Au2TaNbS6 (Pmc21)

Au2TaNbS6 was derived from Cu2TaNbS6 (Pmc21; itself made from CuTaS3 by substitution) by replacing Cu by Au.

Structure relaxed by PBE in the program VASP. Also run on that structure: the hybrid HSE06 (VASP). Relaxed separately: the machine-learned potential MACE-MPA-0.

Computing times, on virtual CPUs of a shared server
Method | k-points | One run
PBE (VASP) | 5×2×2 | 4.2 min on 4 CPUs
HSE06 (VASP) | 3×1×1 | 4.8 min on 4 CPUs
MACE-MPA-0 | n/a | under 1 s on 1 CPU
One run is the wall time to compute the 20-atom cell from scratch, at fixed geometry with those k-points, plus any analysis of its bands, orbitals and charges, which differs between methods.

The formation energy's elemental references include the S8 molecule.

Method | Band gap (eV) | Formation energy (eV/atom) | Volume per atom (Å³)
PBE | 0.19 | −0.567 | 22.20
HSE06 | 0.91 | n/a | n/a
MACE-MPA-0 | n/a | −0.572 | 23.13

The PBE gap is so narrow that the bands may be crossed or inverted. mBJ in the program VASP has no result, as it failed a test of convergence.

At 0 K, MACE-MPA-0 finds it unstable, with imaginary vibration at the zone centre (down to 25i cm⁻¹).

The crystal is orthorhombic (Pmc21). Its primitive cell in fractional coordinates:
a, b, c = 3.59, 12.277, 10.076 Å; α, β, γ = 90°, 90°, 90°
S 0 0.3444 0.432
S 0.5 0.5599 0.5755
S 0 0.9409 0.4252
S 0.5 0.4401 0.0755
S 0 0.3284 0.7708
S 0.5 0.1729 0.2299
S 0 0.6716 0.2708
S 0.5 0.8271 0.7299
S 0 0.6556 0.932
S 0.5 0.8445 0.0666
S 0.5 0.1555 0.5666
S 0 0.0591 0.9252
Au 0 0.5283 0.7469
Au 0.5 0.0284 0.7525
Au 0 0.4717 0.2469
Au 0.5 0.9716 0.2525
Nb 0.5 0.625 0.113
Nb 0.5 0.375 0.613
Ta 0 0.8739 0.8875
Ta 0 0.1261 0.3875